Monoclinic Ba2Ag2Se3 from first principles

The starting structure is a calculated one from the Alexandria database (agm005554800).

We optimised the atoms and lattice with plane-wave HSE06 in our DFT code, keeping the symmetry. We then ran the hybrid HISS+SOC (our DFT code) on the result. For comparison we relaxed it with r2SCAN (our DFT code) and the machine-learned potential SevenNet-0.

Computing times, on virtual CPUs of a shared AMD EPYC server
Method | k-points | One run
HSE06 (our DFT code) | 6×6×6 | 89 s on 16 CPUs
r2SCAN (our DFT code) | 6×6×6 | 2.7 min on 2 CPUs
r2SCAN+D3(BJ)-ATM (our DFT code) | 6×6×6 | 76 s on 6 CPUs
HISS+SOC (our DFT code) | 3×3×3 | 3.5 min on 12 CPUs
SevenNet-0 | n/a | under 1 s on 1 CPU
One run is the wall time to compute the 14-atom cell from scratch, at fixed geometry with those k-points, plus any analysis of its bands, orbitals and charges, which differs between methods.

HISS is a doubly range-separated hybrid on PBE, with exact exchange only at middle range.

data_Ba2Ag2Se3
_symmetry_space_group_name_H-M 'C2/m'
_symmetry_Int_Tables_number 12
_cell_length_a 16.417
_cell_length_b 4.425
_cell_length_c 13.064
_cell_angle_alpha 90
_cell_angle_beta 122.05
_cell_angle_gamma 90
loop_
_atom_site_label
_atom_site_fract_x
_atom_site_fract_y
_atom_site_fract_z
Se1 0.0857 0 0.1587
Se2 0.1619 0 0.8178
Se3 0.3855 0 0.5241
Ag1 0.0422 0 0.332
Ag2 0.414 0 0.3348
Ba1 0.264 0 0.6604
Ba2 0.4009 0 0.0473

At 0 K, PBEsol in our DFT code finds no imaginary vibration at the zone centre.

Property | Method and value
Band gap (eV) | HSE06 gives 2.02, r2SCAN gives 1.56, HISS+SOC gives 2.34
Formation energy (eV/atom) | HSE06 gives −1.383, r2SCAN gives −1.409, SevenNet-0 gives −1.233
Volume per atom (Å³) | HSE06 gives 28.73, r2SCAN gives 28.66, SevenNet-0 gives 29.34
Bulk modulus (GPa) | SevenNet-0 gives 37
Harmonic-mean electron mass (m_e) | r2SCAN gives 0.220
Harmonic-mean hole mass (m_e) | r2SCAN gives 0.52

In HSE06 the gap is direct. LDA in the program VASP disagrees on the band gap, giving 0.91 eV. Local-orbital PBEsol in the program GPAW disagrees on the band gap, giving 0.96 eV.